Tetragonal Pb2Cd2SeTe3 from first principles

Pb2Cd2SeTe3 was built from Sn2Ge2SeTe3 (I4/mmm; itself made from GeTe by substitution) by replacing Ge by Cd, then replacing Sn by Pb.

VASP relaxed the cell in r2SCAN, with PBE PAW potentials (Se, Cd, Te, Pb_d), a 450 eV cutoff, Gaussian smearing of 0.1 eV. That geometry also served for the hybrid HSE06 (VASP). A copy was also relaxed with PBEsol (GPAW) and the machine-learned potential PET-MAD-S 1.6.

Computing times, on virtual CPUs of a shared Intel Xeon server
Method | k-points | One run
r2SCAN (VASP) | 8×8×8 | not given
r2SCAN (GPAW) | 8×8×8 | 9.3 min on 8 CPUs
PBEsol (GPAW) | 8×8×8 | 2.7 min on 6 CPUs
r2SCAN-L (VASP) | 8×8×8 | not given
HSE06 (VASP) | 6×6×6 | not given
PET-MAD-S 1.6 | n/a | under 1 s on 1 CPU
One run is the wall time to compute the 8-atom cell from scratch, at fixed geometry with those k-points, plus any analysis of its bands, orbitals and charges, which differs between methods. HSE06 (VASP) takes its exact exchange from every second k-point along each axis.

A machine-learned potential finds that this structure, once disturbed, distorts and gains at least 35 meV per atom. HSE06 tends to make a metal's bands too wide and its moments too large, so a GGA is often nearer to measurement. The density of states is a broadened average over interpolated bands, and can be 20% or more from the value at the Fermi level itself.

Formation energy (eV/atom): r2SCAN gives −0.455, PBEsol gives −0.309, PET-MAD-S 1.6 gives −0.473
Volume per atom (Å³): r2SCAN gives 30.29, PBEsol gives 28.86, PET-MAD-S 1.6 gives 30.48
Bulk modulus (GPa): PET-MAD-S 1.6 gives 44
Density of states at E_F (states/eV per atom): r2SCAN gives 0.22, HSE06 gives 0.14, PBEsol gives 0.27

It has no band gap in r2SCAN, and the states at the Fermi level are mainly Te p and Pb s. It has none in HSE06 either.

At 0 K, PET-MAD-S 1.6 finds it unstable, with imaginary vibration at the zone centre (down to 51i cm⁻¹).

Tetragonal, I4/mmm (No. 139), with a = 6.201 Å, c = 12.604 Å
Cd 4e (0, 0, 0.2348)
Se 2a (0, 0, 0)
Pb 4c (0, 1/2, 0)
Te 4d (0, 1/2, 1/4), 2b (0, 0, 1/2)